Relaxed structures: ZrTi2NbN4

In ZrTi2NbN4, every Ti atom was replaced by Si, Mo or Hf. Each began in the structure of ZrTi2NbN4, and the atoms and the lattice relaxed within its symmetry.

ZrMo2NbN4 (Cmmm), held on the lattice of ZrTi2NbN4, relaxed in PBEsol (GPAW):
{"group": "Cmmm", "cell": {"a": 6.151, "b": 8.686, "c": 3.078}, "sites": [["Mo", "4f", 0.25, 0.25, 0.5], ["N", "4h", 0.2445, 0.5, 0.5], ["N", "4i", 0, 0.2537, 0], ["Nb", "2b", 0, 0.5, 0], ["Zr", "2a", 0, 0, 0]]}
